Crystal record: Ga3Sc2AlP6 (P31m)

This crystal was built from GaAlN2 (P3m1; itself made from AlN by substitution) by replacing 66.7% of the Al by Sc in an ordered pattern, then replacing N by P.

Structure relaxed by PBEsol in the program Quantum ESPRESSO. Also run on that structure: the hybrid HSEsol (VASP) and r2SCAN+rVV10 (VASP). Relaxed separately: the machine-learned potential MACE-MPA-0.

Computing times, on virtual CPUs of a shared server
Method | k-points | One run
PBEsol (Quantum ESPRESSO) | 5×5×5 | 3.2 min on 8 CPUs
r2SCAN+rVV10 (VASP) | 5×5×5 | not given
HSEsol (VASP) | 3×3×3 | not given
MACE-MPA-0 | n/a | under 1 s on 1 CPU
One run is the wall time to compute the 12-atom cell from scratch, at fixed geometry with those k-points, plus any analysis of its bands, orbitals and charges, which differs between methods.

The HSEsol k-mesh misses a band edge, which was reached by a step of 0.26 eV along the PBEsol bands. The formation energy's elemental references include orthorhombic P.

{"space_group": "P31m (No. 157)", "abc_angstrom": [6.853, 6.853, 6.506], "angles": [90, 90, 120], "sites": [["P", "2b", 0.3333, 0.6667, 0.895], ["P", "1a", 0, 0, 0.8728], ["P", "3c", 0, 0.6843, 0.3668], ["Sc", "2b", 0.3333, 0.6667, 0.5007], ["Al", "1a", 0, 0, 0.5033], ["Ga", "3c", 0, 0.6718, 0.004]]}

Sc has 4 P at 2.50 to 2.57 Å; Al has 4 P at 2.34 to 2.40 Å; Ga has 4 P at 2.36 to 2.41 Å.

At 0 K, MACE-MPA-0 finds no imaginary vibration at the zone centre.

Property | Method and value
Band gap (eV) | PBEsol gives 1.41, HSEsol gives 2.19, r2SCAN+rVV10 gives 1.75
Formation energy (eV/atom) | PBEsol gives −0.533, MACE-MPA-0 gives −0.586
Volume per atom (Å³) | PBEsol gives 22.05, MACE-MPA-0 gives 22.76
Bulk modulus (GPa) | MACE-MPA-0 gives 70

In PBEsol the gap is indirect; the valence edge is mainly P p; the conduction edge is mainly Sc d and Ga s.